Relaxed structures: W3MoS7Se

Biaxial strain was applied to W3MoS7Se in the (0001) plane. Positive strain is tensile. The atoms and the rest of the lattice relaxed, so that the only stress is the imposed one.

W3MoS7Se (P3m1), -1% biaxial strain in the (0001) plane, relaxed in PBE+D3(BJ):
{"group": "P3m1", "cell": {"a": 3.136, "c": 24.49}, "sites": [["Mo", "1b", "1/3", "2/3", 0.3776], ["S", "1b", "1/3", "2/3", 0.057], ["S", "1b", "1/3", "2/3", 0.5607], ["S", "1b", "1/3", "2/3", 0.6898], ["S", "1c", "2/3", "1/3", 0.3135], ["S", "1c", "2/3", "1/3", 0.4417], ["S", "1c", "2/3", "1/3", 0.809], ["S", "1c", "2/3", "1/3", 0.9381], ["Se", "1b", "1/3", "2/3", 0.1926], ["W", "1b", "1/3", "2/3", 0.8735], ["W", "1c", "2/3", "1/3", 0.1211], ["W", "1c", "2/3", "1/3", 0.6252]]}

W3MoS7Se (P3m1), +1% biaxial strain in the (0001) plane, relaxed in PBE+D3(BJ):
{"group": "P3m1", "cell": {"a": 3.2, "c": 24.328}, "sites": [["Mo", "1b", "1/3", "2/3", 0.3776], ["S", "1b", "1/3", "2/3", 0.0576], ["S", "1b", "1/3", "2/3", 0.5612], ["S", "1b", "1/3", "2/3", 0.6893], ["S", "1c", "2/3", "1/3", 0.3139], ["S", "1c", "2/3", "1/3", 0.4412], ["S", "1c", "2/3", "1/3", 0.8095], ["S", "1c", "2/3", "1/3", 0.9377], ["Se", "1b", "1/3", "2/3", 0.192], ["W", "1b", "1/3", "2/3", 0.8736], ["W", "1c", "2/3", "1/3", 0.1212], ["W", "1c", "2/3", "1/3", 0.6252]]}

W3MoS7Se (P3m1), +2% biaxial strain in the (0001) plane, relaxed in PBE+D3(BJ):
{"group": "P3m1", "cell": {"a": 3.231, "c": 24.251}, "sites": [["Mo", "1b", "1/3", "2/3", 0.3775], ["S", "1b", "1/3", "2/3", 0.0579], ["S", "1b", "1/3", "2/3", 0.5614], ["S", "1b", "1/3", "2/3", 0.6891], ["S", "1c", "2/3", "1/3", 0.3141], ["S", "1c", "2/3", "1/3", 0.441], ["S", "1c", "2/3", "1/3", 0.8098], ["S", "1c", "2/3", "1/3", 0.9374], ["Se", "1b", "1/3", "2/3", 0.1918], ["W", "1b", "1/3", "2/3", 0.8736], ["W", "1c", "2/3", "1/3", 0.1212], ["W", "1c", "2/3", "1/3", 0.6252]]}

W3MoS7Se (P3m1), +2% biaxial strain in the (0001) plane, other dimensions held, relaxed in PBE+D3(BJ):
{"group": "P3m1", "cell": {"a": 3.231, "c": 24.409}, "sites": [["Mo", "1b", "1/3", "2/3", 0.3775], ["S", "1b", "1/3", "2/3", 0.0583], ["S", "1b", "1/3", "2/3", 0.5618], ["S", "1b", "1/3", "2/3", 0.6887], ["S", "1c", "2/3", "1/3", 0.3144], ["S", "1c", "2/3", "1/3", 0.4406], ["S", "1c", "2/3", "1/3", 0.8102], ["S", "1c", "2/3", "1/3", 0.9371], ["Se", "1b", "1/3", "2/3", 0.1914], ["W", "1b", "1/3", "2/3", 0.8736], ["W", "1c", "2/3", "1/3", 0.1212], ["W", "1c", "2/3", "1/3", 0.6252]]}
